Computed properties of Ge2SSe2Te (C2/m)

This crystal was built from Sn2SSe2Te (C2/m; itself made from SnS2 by substitution) by replacing Sn by Ge.

The geometry is from PBEsol (our DFT code, 420 eV cutoff) under symmetry constraints. Single-point runs followed with r2SCAN (VASP). Values from the machine-learned potential SevenNet-l3i5 follow a separate relaxation.

Computing times, on virtual CPUs of a shared AMD EPYC server
Method | k-points | One run
PBEsol (our DFT code) | 5×5×5 | 65 s on 1 CPU
r2SCAN (VASP) | 5×5×5 | not given
HISS (our DFT code) | 3×3×3 | 73 s on 2 CPUs
HSE06 (VASP) | 3×3×3 | not given
SevenNet-l3i5 | n/a | under 1 s on 1 CPU
One run is the wall time to compute the 12-atom cell from scratch, at fixed geometry with those k-points, plus any analysis of its bands, orbitals and charges, which differs between methods.

PBEsol: This metal's shear constants change too much with the k-mesh or smearing to give. The formation energy's elemental references include the S8 molecule. The density of states is a broadened average over interpolated bands, and can be 20% or more from the value at the Fermi level itself.

Property | PBEsol | SevenNet-l3i5 | r2SCAN
Formation energy (eV/atom) | −0.112 | −0.091 | n/a
Volume per atom (Å³) | 22.70 | 24.79 | n/a
Bulk modulus (GPa) | 47 | 37 | n/a
Density of states within 0.4 eV of E_F (states/eV per atom) | 0.43 | n/a | 0.36
Highest phonon at Γ (cm⁻¹) | 300 | 279 | n/a

It has no band gap in PBEsol, and the states at the Fermi level are mainly Se p and Te p.

At 0 K, PBEsol finds no imaginary vibration at the zone centre.

The crystal is monoclinic (C2/m). Its primitive cell in extended XYZ format, in Å:
12
Lattice="6.6228 -3.6469 -0.1239 6.6228 3.6469 -0.1239 -4.528 0 5.7244" pbc="T T T"
S 2.416 0 1.313
S 6.301 0 4.163
Se 5.478 1.846 1.342
Se 5.478 -1.846 1.342
Se 3.24 -1.846 4.134
Se 3.24 1.846 4.134
Ge 3.311 -1.823 -0.062
Ge 3.311 1.823 -0.062
Ge 4.359 0 2.738
Ge 6.623 0 -0.124
Te -0.079 0 3.878
Te 8.796 0 1.599